Relaxed structures: Fe7Ni2

The outermost plane of Fe on both faces of a (0001) film of Fe7Ni2 was replaced by Mn, Co or Ru. The film has 9 atoms in its cell. They relaxed, at the in-plane lattice that an earlier step gave it.

A (0001) film of Fe7Ni2, about 7 Å thick ({111} on the underlying cubic axes), spin-polarized, relaxed in PBEsol (our DFT code):
9
Lattice="3.9823 0 0 -1.9912 3.4488 0 0 0 19.4492" pbc="T T F"
Fe 1.991 1.15 6.654
Fe 0 0 7.423
Ni 0 2.299 7.971
Fe 1.991 1.15 8.964
Fe 0 0 9.725
Fe 0 2.299 10.485
Ni 1.991 1.15 11.478
Fe 0 0 12.026
Fe 0 2.299 12.795

A (0001) film of Fe7Ni2, about 7 Å thick ({111} on the underlying cubic axes), spin-polarized, relaxed in optPBE-vdW (VASP):
9
Lattice="3.9823 0 0 -1.9912 3.4488 0 0 0 19.4492" pbc="T T F"
Fe 1.991 1.15 6.534
Fe 0 0 7.334
Ni 0 2.299 7.969
Fe 1.991 1.15 8.907
Fe 0 0 9.725
Fe 0 2.299 10.542
Ni 1.991 1.15 11.481
Fe 0 0 12.115
Fe 0 2.299 12.915

A (0001) film of Fe7Ni2, about 7 Å thick ({111} on the underlying cubic axes), with Mn for the outermost Fe, spin-polarized, relaxed in PBEsol (our DFT code):
9
Lattice="3.9823 0 0 -1.9912 3.4488 0 0 0 19.1407" pbc="T T F"
Mn 1.991 1.15 6.281
Fe 0 0 7.32
Ni 0 2.299 7.721
Fe 1.991 1.15 8.861
Fe 0 0 9.57
Fe 0 2.299 10.28
Ni 1.991 1.15 11.419
Fe 0 0 11.821
Mn 0 2.299 12.86

A (0001) film of Fe7Ni2, about 7 Å thick ({111} on the underlying cubic axes), with Mn for the outermost Fe, spin-polarized, relaxed in optPBE-vdW (VASP):
9
Lattice="3.9823 0 0 -1.9912 3.4488 0 0 0 19.1407" pbc="T T F"
Mn 1.991 1.15 6.108
Fe 0 0 7.245
Ni 0 2.299 7.638
Fe 1.991 1.15 8.805
Fe 0 0 9.57
Fe 0 2.299 10.335
Ni 1.991 1.15 11.503
Fe 0 0 11.896
Mn 0 2.299 13.032

A (0001) film of Fe7Ni2, about 7 Å thick ({111} on the underlying cubic axes), with Co for the outermost Fe, spin-polarized, relaxed in PBEsol (our DFT code):
9
Lattice="3.9823 0 0 -1.9912 3.4488 0 0 0 19.1407" pbc="T T F"
Co 1.991 1.15 6.543
Fe 0 0 7.213
Ni 0 2.299 7.845
Fe 1.991 1.15 8.796
Fe 0 0 9.57
Fe 0 2.299 10.345
Ni 1.991 1.15 11.296
Fe 0 0 11.928
Co 0 2.299 12.598

A (0001) film of Fe7Ni2, about 7 Å thick ({111} on the underlying cubic axes), with Co for the outermost Fe, spin-polarized, relaxed in optPBE-vdW (VASP):
9
Lattice="3.9823 0 0 -1.9912 3.4488 0 0 0 19.1407" pbc="T T F"
Co 1.991 1.15 6.432
Fe 0 0 7.14
Ni 0 2.299 7.811
Fe 1.991 1.15 8.76
Fe 0 0 9.57
Fe 0 2.299 10.381
Ni 1.991 1.15 11.329
Fe 0 0 12.001
Co 0 2.299 12.709

A (0001) film of Fe7Ni2, about 7 Å thick ({111} on the underlying cubic axes), with Ru for the outermost Fe, spin-polarized, relaxed in PBEsol (our DFT code):
9
Lattice="3.9823 0 0 -1.9912 3.4488 0 0 0 19.1407" pbc="T T F"
Ru 1.991 1.15 6.481
Fe 0 0 7.227
Ni 0 2.299 7.821
Fe 1.991 1.15 8.841
Fe 0 0 9.57
Fe 0 2.299 10.3
Ni 1.991 1.15 11.32
Fe 0 0 11.914
Ru 0 2.299 12.66

A (0001) film of Fe7Ni2, about 7 Å thick ({111} on the underlying cubic axes), with Ru for the outermost Fe, spin-polarized, relaxed in optPBE-vdW (VASP):
9
Lattice="3.9823 0 0 -1.9912 3.4488 0 0 0 19.1407" pbc="T T F"
Ru 1.991 1.15 6.326
Fe 0 0 7.134
Ni 0 2.299 7.817
Fe 1.991 1.15 8.787
Fe 0 0 9.57
Fe 0 2.299 10.353
Ni 1.991 1.15 11.324
Fe 0 0 12.007
Ru 0 2.299 12.814

A (0001) film of Fe7Ni2, about 7 Å thick ({111} on the underlying cubic axes), with Ru for the outermost Fe, spin-polarized, relaxed in r2SCAN (GPAW) (doubtful):
9
Lattice="3.9823 0 0 -1.9912 3.4488 0 0 0 19.1407" pbc="T T F"
Ru 1.991 1.15 6.255
Fe 0 0 7.118
Ni 0 2.299 7.886
Fe 1.991 1.15 8.723
Fe 0 0 9.57
Fe 0 2.299 10.417
Ni 1.991 1.15 11.255
Fe 0 0 12.023
Ru 0 2.299 12.886
